Monoclinic K2MnFeF6 from first principles

The starting structure is that of KMnF3 (P21/m), with the Mn on one of its sites replaced by Fe.

Method
VASP relaxed the atoms and the lattice in PBE+U, with PBE PAW potentials (F, K_sv, Mn_pv, Fe_pv), a 520 eV cutoff, Gaussian smearing of 0.05 eV, U = 3.9 eV on Mn d, U = 5.3 eV on Fe d and 4×3×4 k-points along the computed cell's own vectors. r2SCAN was run once at that geometry, with no U, from the same starting spins. The spins are collinear and spin–orbit coupling is left out, so no moment has an orbital part. An atom's moment is the part within a sphere round it, so the atoms' moments needn't add up to the cell's. In a test, such moments on V to Ni lay typically 0.2 to 0.4 μB from measured ordered moments. In a test, a search of spin orders like the one below ended with antiparallel spins for three in four known antiferromagnets, and with parallel ones for seven in eight ferromagnets.

Computing times, on virtual CPUs of a shared Intel Xeon server
Method | k-points | Work | Runs | Total CPU time
PBE+U (VASP) | 4×3×4 | 1 cell of 20 atoms, relaxed | 9 | 15 h
r2SCAN (VASP) | 4×3×4 | 1 cell of 20 atoms, fixed geometry | 1 | 99 min
A total includes any relaxation, mostly from another method's geometry, and further runs for band edges, spin states, other properties or references, whose cells and meshes can differ.

The PBE+U formation energy is against the pure elements, each relaxed by the same method but with no U on Mn or Fe. It includes the fitted corrections of Wang et al. (2021) that the Materials Project uses: −0.462 eV for each F, −1.668 eV for each Mn and −2.256 eV for each Fe. In a test on known compounds, such values lay typically 0.05 eV per atom from measured enthalpies, and over 0.18 in one case of ten. It doesn't show whether the crystal is stable against other compounds.

Structure
The crystal is monoclinic (P21/m). Its 20-atom cell in POSCAR format:
K2MnFeF6
1.0
5.9329 0 -0.0521
0 8.4864 0
-0.0552 0 5.9594
F K Mn Fe
12 4 2 2
Direct
0.0081 0.25 0.0307
0.9919 0.75 0.9693
0.4959 0.25 0.4684
0.5041 0.75 0.5316
0.7384 0.0193 0.7737
0.2616 0.9807 0.2263
0.2616 0.5193 0.2263
0.7384 0.4807 0.7737
0.2328 0.0129 0.7314
0.7672 0.9871 0.2686
0.7672 0.5129 0.2686
0.2328 0.4871 0.7314
0.9932 0.25 0.4992
0.0068 0.75 0.5008
0.4899 0.25 0.9987
0.5101 0.75 0.0013
0.5 0 0.5
0.5 0.5 0.5
0 0 0
0 0.5 0

Spin moments in μB, in the same order of atoms:
PBE+U: 0.00 0.00 0.00 0.00 0.00 0.00 0.00 0.00 0.00 0.00 0.00 0.00 0.00 0.00 0.00 0.00 4.66 −4.66 −3.76 3.76
r2SCAN: 0.00 0.00 0.00 0.00 −0.02 −0.02 0.02 0.02 0.00 0.00 0.00 0.00 0.00 0.00 0.00 0.00 4.58 −4.58 −3.67 3.67

Results
Net spin moment of the 20-atom cell: PBE+U gives 0.00 μB, r2SCAN gives 0.00 μB
Formation energy: PBE+U gives −2.924 eV/atom
Volume: PBE+U gives 15.00 Å³ per atom

In PBE+U the state given has antiparallel spins that cancel, and a gap at the computed k-points. Its spins started with sizes of 5 μB on Mn and 5 μB on Fe. The crystal was first relaxed from a start with parallel spins, and two other patterns of signs were then tried at that geometry. The lower lay 22 meV per atom of Fe or Mn below the first state, so it was relaxed in its turn and is the one given. The first had parallel spins, with a net moment of 18.00 μB for this cell. An order that wasn't tried may lie lower. The relaxation kept the symmetry of the atoms and their starting spins. Any distortions of under 0.02 Å were then averaged out.